Relaxed structures: Fe3Ga

Superlattices of Fe3Ga and Fe3Al were built with (110) interfaces. Each has n planes of Ga and then n of Al, and n was varied. Each stands free: its atoms and lattice relaxed, so the two kinds of layer share one in-plane lattice. The two pure crystals are given unstrained, in the same structure.

Fe6AlGa (P4/mmm), 1 + 1 superlattice, spin-polarized, relaxed in WC (GPAW):
{"group": "P4/mmm", "cell": {"a": 4.025, "c": 5.703}, "sites": [["Al", "1b", 0, 0, 0.5], ["Fe", "1a", 0, 0, 0], ["Fe", "1d", 0.5, 0.5, 0.5], ["Fe", "4i", 0, 0.5, 0.2506], ["Ga", "1c", 0.5, 0.5, 0]]}

Fe3Al (Fm-3m), spin-polarized, relaxed in PBEsol (our DFT code):
{"group": "Fm-3m", "cell": {"a": 5.661}, "sites": [["Al", "4b", 0, 0, 0.5], ["Fe", "4a", 0, 0, 0], ["Fe", "8c", 0.25, 0.25, 0.25]]}

Fe3Al (Fm-3m), spin-polarized, relaxed in WC (GPAW):
{"group": "Fm-3m", "cell": {"a": 5.687}, "sites": [["Al", "4b", 0, 0, 0.5], ["Fe", "4a", 0, 0, 0], ["Fe", "8c", 0.25, 0.25, 0.25]]}
